Relaxed structures: BiB3O6

A uniaxial stress strained BiB3O6 along [001]. Positive strain is tensile. The atoms and the rest of the lattice relaxed, so that the only stress is the imposed one.

BiB3O6 (C2), -0.8% uniaxial strain along [001], relaxed in PBEsol (VASP) (doubtful):
{"group": "C2", "cell": {"a": 7.039, "b": 5.201, "c": 6.512, "beta": 105.49}, "sites": [["B", "2b", 0, 0.7128, 0.5], ["B", "4c", 0.25, 0.5558, 0.3047], ["Bi", "2a", 0, 0.9915, 0], ["O", "4c", 0.0929, 0.8842, 0.6842], ["O", "4c", 0.1501, 0.5506, 0.4542], ["O", "4c", 0.2131, 0.6998, 0.1216]]}

BiB3O6 (C2), -1.6% uniaxial strain along [001], relaxed in PBEsol (VASP) (doubtful):
{"group": "C2", "cell": {"a": 7.069, "b": 5.175, "c": 6.459, "beta": 105.71}, "sites": [["B", "2b", 0, 0.7104, 0.5], ["B", "4c", 0.2496, 0.5557, 0.3043], ["Bi", "2a", 0, 0.996, 0], ["O", "4c", 0.0938, 0.8834, 0.685], ["O", "4c", 0.1489, 0.547, 0.4535], ["O", "4c", 0.2133, 0.7032, 0.1215]]}

BiB3O6 (C2), -2.4% uniaxial strain along [001], relaxed in PBEsol (VASP) (doubtful):
{"group": "C2", "cell": {"a": 7.099, "b": 5.149, "c": 6.406, "beta": 105.91}, "sites": [["B", "2b", 0, 0.7081, 0.5], ["B", "4c", 0.2493, 0.5555, 0.3039], ["Bi", "2a", 0, 0.0004, 0], ["O", "4c", 0.0946, 0.8828, 0.6857], ["O", "4c", 0.1477, 0.5434, 0.4527], ["O", "4c", 0.2135, 0.7065, 0.1214]]}

BiB3O6 (C2), -2.4% uniaxial strain along [001], relaxed in PBE (our DFT code) (doubtful: it relaxed to a cell whose proportions differ from the given one's by over 8%):
{"group": "C2", "cell": {"a": 6.919, "b": 5.583, "c": 6.536, "beta": 106.38}, "sites": [["B", "2b", 0, 0.7208, 0.5], ["B", "4c", 0.2492, 0.0562, 0.6945], ["Bi", "2a", 0, 0.9683, 0], ["O", "4c", 0.0986, 0.8814, 0.6845], ["O", "4c", 0.1535, 0.5675, 0.4568], ["O", "4c", 0.2194, 0.6929, 0.124]]}

BiB3O6 (C2), -2.4% uniaxial strain along [001], relaxed in r2SCAN (our DFT code):
{"group": "C2", "cell": {"a": 7.149, "b": 5.054, "c": 6.388, "beta": 105.92}, "sites": [["B", "2b", 0, 0.7058, 0.5], ["B", "4c", 0.248, 0.5552, 0.3041], ["Bi", "2a", 0, 0.0065, 0], ["O", "4c", 0.0953, 0.8838, 0.6853], ["O", "4c", 0.1452, 0.5379, 0.4505], ["O", "4c", 0.2101, 0.7094, 0.1226]]}

BiB3O6 (C2), -2.4% uniaxial strain along [001], other dimensions held, relaxed in PBEsol (VASP) (doubtful):
{"group": "C2", "cell": {"a": 6.987, "b": 5.252, "c": 6.407, "beta": 104.9}, "sites": [["B", "2b", 0, 0.7131, 0.5], ["B", "4c", 0.2487, 0.0557, 0.6959], ["Bi", "2a", 0, 0.9915, 0], ["O", "4c", 0.0918, 0.8838, 0.6852], ["O", "4c", 0.1521, 0.5516, 0.4576], ["O", "4c", 0.2142, 0.6991, 0.1198]]}
